CdHg2ZnTeS3 (Amm2)

CdHg2ZnTeS3 was modelled from CdHg2ZnTe4 (Amm2; itself made from ZnTe by substitution) by replacing 75% of the Te by S in an ordered pattern.

Method
Structure relaxed by r2SCAN in our DFT code. Relaxed separately: the hybrid HSE06 (VASP) and PBEsol (our DFT code).

Computing times, on virtual CPUs of a shared Intel Xeon server
Method | k-points | One run
r2SCAN (our DFT code) | 6×4×4 | 1.8 min on 1 CPU
PBEsol (our DFT code) | 6×4×4 | 87 s on 1 CPU
mBJ (VASP) | 6×4×4 | not given
HSE06 (VASP) | 4×2×2 | not given
One run is the wall time to compute the 8-atom cell from scratch, at fixed geometry with those k-points, plus any analysis of its bands, orbitals and charges, which differs between methods. Semilocal runs correct the energies, forces and stresses of HSE06 (VASP) for a coarse k-mesh, and a single run's time leaves them out.

Spin-orbit coupling is left out of the properties listed below, though the crystal holds Hg and Te. The formation energy's elemental references include the S8 molecule. The HSE06 k-mesh is coarse, which can put its gap about 0.1 eV off.

Structure
The crystal is orthorhombic (Amm2). Its primitive cell in extended XYZ format, in Å:
8
Lattice="4.2298 0 0 0 4.183 5.9589 0 -4.183 5.9589" pbc="T T T"
Zn 0 0 2.78
Cd 0 0 8.962
S 0 2.183 7.539
S 0 -2.183 7.539
S 2.115 0 10.387
Te 2.115 0 4.327
Hg 2.115 2.175 6.048
Hg 2.115 -2.175 6.048

Stability
At 0 K, r2SCAN finds no imaginary vibration at the zone centre. Its r2SCAN energy of mixing from CdHg2ZnTe4 and CdHg2ZnS4 in the Amm2 structure is +9 meV/atom.

Properties
Property | Method and value
Band gap (eV) | r2SCAN gives 0.39, HSE06 gives 0.91, PBEsol gives 0.00
Formation energy (eV/atom) | r2SCAN gives −0.494, HSE06 gives −0.478, PBEsol gives −0.390
Volume per atom (Å³) | r2SCAN gives 26.36, HSE06 gives 26.53, PBEsol gives 25.69
Bulk modulus (GPa) | PBEsol gives 58
Harmonic-mean electron mass (m_e) | r2SCAN gives 0.063
Harmonic-mean hole mass (m_e) | r2SCAN gives 0.14

In r2SCAN the gap is direct; the valence edge is mainly Te p and S p; the conduction edge is mainly Hg s, Cd s and S s.